Zr2MoN3 (I4/mmm)

Zr2MoN3 was built from Zr2VN3 (I4/mmm; itself made from ZrN by substitution) by replacing V by Mo.

Method
Structure relaxed by PBEsol in the program VASP. Relaxed separately: the machine-learned potential MACE-MPA-0 and r2SCAN (VASP).

Computing times, on virtual CPUs of a shared server
Method | k-points | One run
PBEsol (VASP) | 10×5×10 | 3.2 min on 8 CPUs
r2SCAN (VASP) | 10×5×10 | 4 min on 16 CPUs
MACE-MPA-0 | n/a | under 1 s on 1 CPU
One run is the wall time to compute the 12-atom cell from scratch, at fixed geometry with those k-points, plus any analysis of its bands, orbitals and charges, which differs between methods.

A machine-learned potential finds that this structure, once disturbed, distorts and gains at least 29 meV per atom. The density of states is a broadened average over interpolated bands, and can be 20% or more from the value at the Fermi level itself.

Structure
The crystal is tetragonal (I4/mmm). Its 12-atom cell in extended XYZ format, in Å:
12
Lattice="0 -3.1609 0 -6.3209 0 0.0036 1.5766 -1.5805 -6.7297" pbc="T T T"
N 0 0 0
N -1.581 -1.58 -2.274
N -0.002 -3.161 -4.454
N -3.16 0 0.002
N -4.742 -1.58 -2.272
N -3.163 -3.161 -4.452
Mo -1.58 -1.58 0.001
Mo -4.741 -1.58 0.003
Zr -0.001 -3.161 -2.134
Zr -1.583 -1.58 -4.593
Zr -3.162 -3.161 -2.133
Zr -4.743 -1.58 -4.592

Properties
Property | Method and value
Formation energy (eV/atom) | PBEsol gives −1.416, MACE-MPA-0 gives −1.254
Volume per atom (Å³) | PBEsol gives 11.20, MACE-MPA-0 gives 11.68, r2SCAN gives 11.49
Bulk modulus (GPa) | MACE-MPA-0 gives 269
Density of states within 0.4 eV of E_F (states/eV per atom) | PBEsol gives 0.46, r2SCAN gives 0.42

It has no band gap in PBEsol, and the states at the Fermi level are mainly Mo d.

Stability
At 0 K, MACE-MPA-0 finds it unstable, with imaginary vibration at the zone centre (down to 54i cm⁻¹).